PtRhSi (F-43m)

PtRhSi was built from PtPdSi (F-43m) by replacing Pd by Rh.

Method
r2SCAN: meta-GGA DFT (our DFT code), gave the structure
HSE06: hybrid DFT (our DFT code), relaxed for itself

Computing times, on virtual CPUs of a shared AMD EPYC server
Method | k-points | One run
r2SCAN (our DFT code) | 12×12×12 | 20 s on 1 CPU
SCAN (VASP) | 12×12×12 | not given
TM (VASP) | 12×12×12 | not given
HSE06 (our DFT code) | 10×10×10 | 37 s on 4 CPUs
HSEsol (our DFT code) | 10×10×10 | 25 s on 4 CPUs
PBEsol+DMFT (w2dynamics) | 18×18×18 | not given
One run is the wall time to compute the 3-atom cell from scratch, at fixed geometry with those k-points, plus any analysis of its bands, orbitals and charges, which differs between methods. DMFT's k-points and times are for primitive cells, which can have fewer atoms, and one run covers its bands and all the iterations of its loop.

The plasma energy is the unscreened one, from the bands' slopes on the Fermi surface, which was sampled on a fine grid of its own, and not on the k-mesh. It is not the plasmon's energy, which is shifted by transitions between bands. Among metals that have been measured, Drude fits to optical data mostly come within 10% of such values for simple and noble metals. They are up to about 40% lower for transition metals and their compounds, and lower still for strongly correlated ones. Spin-orbit coupling can matter with Pt: in tests on metals with 5d elements, it lowered the plasma energy by 5% typically and 17% at most. The resistivity is only the part that phonons cause in a perfect, ordered crystal, by the Boltzmann equation with harmonic phonons and no thermal expansion. ABINIT's is scaled to our DFT code's PBEsol plasma energy. In tests, half of 74 compounds measured 1.1 to 2 times r2SCAN's value, or 1.2 to 2.1 times PBEsol's, in part from their defects. A quarter measured more, carbides often several times as much, and a few about a third less than was computed. Spin-orbit coupling is left out, and can matter with Pt: in tests with Ta, W, Re, Ir and Pt, leaving it out put the resistivity 4 to 36% low. HSE06 tends to make a metal's bands too wide and its moments too large, so a GGA is often nearer to measurement.

Structure
The crystal is cubic, F-43m (No. 216), with a = 5.620 Å. Its sites are Si 4c (1/4, 1/4, 1/4); Rh 4a (0, 0, 0); Pt 4b (0, 0, 1/2).

Properties
Formation energy (eV/atom): r2SCAN gives −0.866, HSE06 gives −0.996
Volume per atom (Å³): r2SCAN gives 14.79, HSE06 gives 14.62
Resistivity from phonons at 300 K (mean over directions), in μΩ cm: r2SCAN gives 3.38
Drude plasma energy (mean over directions), in eV: r2SCAN gives 7.17

It has no band gap in r2SCAN, and the states at the Fermi level are mainly Rh d and Pt d. It has none in HSE06 or HSEsol either. Dynamical mean-field theory (PBEsol+DMFT in w2dynamics; U = 4.5 eV and J = 0.67 eV on Rh d) describes the paramagnet at 600 K. Such results depend on U and J. The paramagnet is a Fermi liquid. It has a mass enhancement of 1.1 and no large unscreened d moment.

Stability
At 0 K, r2SCAN finds no imaginary vibration in a supercell of 192 atoms.